Relaxed structures: Ti2Ge

In Ti2Ge, one Ge atom in 9 (site 1 of 2) was replaced by Al, Si or Zn. All runs used one cell of 27 atoms, in which the atoms and the lattice relaxed.

Ti2Ge (P31m), relaxed in r2SCAN:
{"group": "P31m", "cell": {"a": 6.93, "c": 3.515}, "sites": [["Ge", "1a", 0, 0, 0.9999], ["Ge", "2b", "1/3", "2/3", 0.5001], ["Ti", "3c", 0, 0.259, 0.4999], ["Ti", "3c", 0, 0.5969, 0]]}

Ti2Ge (P31m), relaxed in PBEsol:
{"group": "P31m", "cell": {"a": 6.894, "c": 3.47}, "sites": [["Ge", "1a", 0, 0, 0.0001], ["Ge", "2b", "1/3", "2/3", 0.4999], ["Ti", "3c", 0, 0.4024, 0], ["Ti", "3c", 0, 0.7399, 0.5]]}

Ti2Ge (P31m), relaxed in r2SCAN+SOC:
{"group": "P31m", "cell": {"a": 6.932, "c": 3.512}, "sites": [["Ge", "1a", 0, 0, 0], ["Ge", "2b", "1/3", "2/3", 0.5001], ["Ti", "3c", 0, 0.2591, 0.5], ["Ti", "3c", 0, 0.5971, 0.9999]]}

Ti2Ge (P31m), relaxed in HSE06:
{"group": "P31m", "cell": {"a": 6.901, "c": 3.505}, "sites": [["Ge", "1a", 0, 0, 0.9998], ["Ge", "2b", "1/3", "2/3", 0.5001], ["Ti", "3c", 0, 0.2588, 0.4999], ["Ti", "3c", 0, 0.5967, 0]]}

Al substituting for Ge (site 1 of 2) in Ti2Ge (P31m), 1 in 9, relaxed in r2SCAN:
{"group": "R3m", "cell": {"a": 12.045, "c": 10.53}, "sites": [["Al", "3a", 0, 0, 0.9998], ["Ge", "3a", 0, 0, 0.3325], ["Ge", "3a", 0, 0, 0.6678], ["Ge", "18c", 0.0006, 0.3337, 0.1667], ["Ti", "9b", 0.064, 0.532, 0.3327], ["Ti", "9b", 0.0644, 0.5322, 0.6668], ["Ti", "9b", 0.0649, 0.5325, 0.0003], ["Ti", "9b", 0.1725, 0.0862, 0.5003], ["Ti", "9b", 0.1743, 0.0872, 0.1678], ["Ti", "9b", 0.1746, 0.0873, 0.8321]]}

Al substituting for Ge (site 1 of 2) in Ti2Ge (P31m), 1 in 9, relaxed in PBEsol:
{"group": "R3m", "cell": {"a": 11.987, "c": 10.386}, "sites": [["Al", "3a", 0, 0, 0.9998], ["Ge", "3a", 0, 0, 0.3319], ["Ge", "3a", 0, 0, 0.6683], ["Ge", "18c", 0.0008, 0.3338, 0.1667], ["Ti", "9b", 0.0643, 0.5321, 0.6668], ["Ti", "9b", 0.0647, 0.5324, 0.3329], ["Ti", "9b", 0.0654, 0.5327, 0.0001], ["Ti", "9b", 0.1729, 0.0865, 0.5002], ["Ti", "9b", 0.1757, 0.0878, 0.1677], ["Ti", "9b", 0.1759, 0.0879, 0.8321]]}

Al substituting for Ge (site 1 of 2) in Ti2Ge (P31m), 1 in 9, relaxed in HSE06:
{"group": "R3m", "cell": {"a": 11.997, "c": 10.493}, "sites": [["Al", "3a", 0, 0, 0.9996], ["Ge", "3a", 0, 0, 0.3327], ["Ge", "3a", 0, 0, 0.6677], ["Ge", "18c", 0.0006, 0.3336, 0.1667], ["Ti", "9b", 0.0639, 0.5319, 0.3327], ["Ti", "9b", 0.0642, 0.5321, 0.6669], ["Ti", "9b", 0.0649, 0.5324, 0.0003], ["Ti", "9b", 0.1725, 0.0863, 0.5003], ["Ti", "9b", 0.1739, 0.0869, 0.1677], ["Ti", "9b", 0.1744, 0.0872, 0.832]]}

Si substituting for Ge (site 1 of 2) in Ti2Ge (P31m), 1 in 9, relaxed in r2SCAN:
{"group": "R3m", "cell": {"a": 11.977, "c": 10.55}, "sites": [["Ge", "3a", 0, 0, 0.3336], ["Ge", "3a", 0, 0, 0.6664], ["Ge", "18c", 0.0002, 0.3337, 0.5001], ["Si", "3a", 0, 0, 0.9998], ["Ti", "9b", 0.0643, 0.5322, 0.3331], ["Ti", "9b", 0.0646, 0.5323, 0.0003], ["Ti", "9b", 0.0674, 0.5337, 0.6667], ["Ti", "9b", 0.1706, 0.0853, 0.165], ["Ti", "9b", 0.1707, 0.0854, 0.8349], ["Ti", "9b", 0.1729, 0.0864, 0.5001]]}

Si substituting for Ge (site 1 of 2) in Ti2Ge (P31m), 1 in 9, relaxed in PBEsol:
{"group": "R3m", "cell": {"a": 11.916, "c": 10.414}, "sites": [["Ge", "3a", 0, 0, 0.3337], ["Ge", "3a", 0, 0, 0.6663], ["Ge", "18c", 0.0002, 0.3338, 0.5001], ["Si", "3a", 0, 0, 0.9999], ["Ti", "9b", 0.0648, 0.5324, 0.3331], ["Ti", "9b", 0.0651, 0.5325, 0.0003], ["Ti", "9b", 0.0675, 0.5338, 0.6667], ["Ti", "9b", 0.1714, 0.0857, 0.1651], ["Ti", "9b", 0.1716, 0.0858, 0.8348], ["Ti", "9b", 0.1737, 0.0868, 0.5001]]}

Si substituting for Ge (site 1 of 2) in Ti2Ge (P31m), 1 in 9, relaxed in HSE06:
{"group": "R3m", "cell": {"a": 11.926, "c": 10.518}, "sites": [["Ge", "3a", 0, 0, 0.3337], ["Ge", "3a", 0, 0, 0.6663], ["Ge", "18c", 0.0001, 0.3337, 0.5001], ["Si", "3a", 0, 0, 0.9998], ["Ti", "9b", 0.0642, 0.5321, 0.3331], ["Ti", "9b", 0.0645, 0.5323, 0.0002], ["Ti", "9b", 0.0671, 0.5336, 0.6667], ["Ti", "9b", 0.1701, 0.0851, 0.1649], ["Ti", "9b", 0.1703, 0.0851, 0.8349], ["Ti", "9b", 0.1726, 0.0863, 0.5001]]}

Zn substituting for Ge (site 1 of 2) in Ti2Ge (P31m), 1 in 9, relaxed in r2SCAN:
{"group": "R3m", "cell": {"a": 12.049, "c": 10.462}, "sites": [["Ge", "3a", 0, 0, 0.3303], ["Ge", "3a", 0, 0, 0.6693], ["Ge", "18c", 0.0006, 0.3339, 0.1667], ["Ti", "9b", 0.062, 0.531, 0.6666], ["Ti", "9b", 0.0652, 0.5326, 0.9997], ["Ti", "9b", 0.066, 0.533, 0.3334], ["Ti", "9b", 0.1722, 0.0861, 0.4997], ["Ti", "9b", 0.1741, 0.087, 0.8368], ["Ti", "9b", 0.1745, 0.0872, 0.1637], ["Zn", "3a", 0, 0, 0.0006]]}

Zn substituting for Ge (site 1 of 2) in Ti2Ge (P31m), 1 in 9, relaxed in PBEsol:
{"group": "R3m", "cell": {"a": 11.985, "c": 10.329}, "sites": [["Ge", "3a", 0, 0, 0.33], ["Ge", "3a", 0, 0, 0.6695], ["Ge", "18c", 0.0007, 0.334, 0.1667], ["Ti", "9b", 0.0622, 0.5311, 0.6666], ["Ti", "9b", 0.0656, 0.5328, 0.9997], ["Ti", "9b", 0.0666, 0.5333, 0.3334], ["Ti", "9b", 0.1728, 0.0864, 0.4996], ["Ti", "9b", 0.1749, 0.0875, 0.837], ["Ti", "9b", 0.1756, 0.0878, 0.1636], ["Zn", "3a", 0, 0, 0.0007]]}

Zn substituting for Ge (site 1 of 2) in Ti2Ge (P31m), 1 in 9, relaxed in r2SCAN+SOC:
{"group": "R3m", "cell": {"a": 12.048, "c": 10.462}, "sites": [["Ge", "3a", 0, 0, 0.3303], ["Ge", "3a", 0, 0, 0.6695], ["Ge", "18c", 0.0007, 0.3339, 0.1667], ["Ti", "9b", 0.0621, 0.531, 0.6667], ["Ti", "9b", 0.0652, 0.5326, 0.9996], ["Ti", "9b", 0.0661, 0.5331, 0.3335], ["Ti", "9b", 0.1721, 0.086, 0.4997], ["Ti", "9b", 0.1743, 0.0872, 0.8369], ["Ti", "9b", 0.1745, 0.0872, 0.1636], ["Zn", "3a", 0, 0, 0.0005]]}

Zn substituting for Ge (site 1 of 2) in Ti2Ge (P31m), 1 in 9, relaxed in HSE06:
{"group": "R3m", "cell": {"a": 12.009, "c": 10.42}, "sites": [["Ge", "3a", 0, 0, 0.3303], ["Ge", "3a", 0, 0, 0.6696], ["Ge", "18c", 0.0008, 0.334, 0.1667], ["Ti", "9b", 0.0616, 0.5308, 0.6669], ["Ti", "9b", 0.0654, 0.5327, 0.9995], ["Ti", "9b", 0.066, 0.533, 0.3333], ["Ti", "9b", 0.1722, 0.0861, 0.4998], ["Ti", "9b", 0.1748, 0.0874, 0.1639], ["Ti", "9b", 0.175, 0.0875, 0.8365], ["Zn", "3a", 0, 0, 0.0003]]}
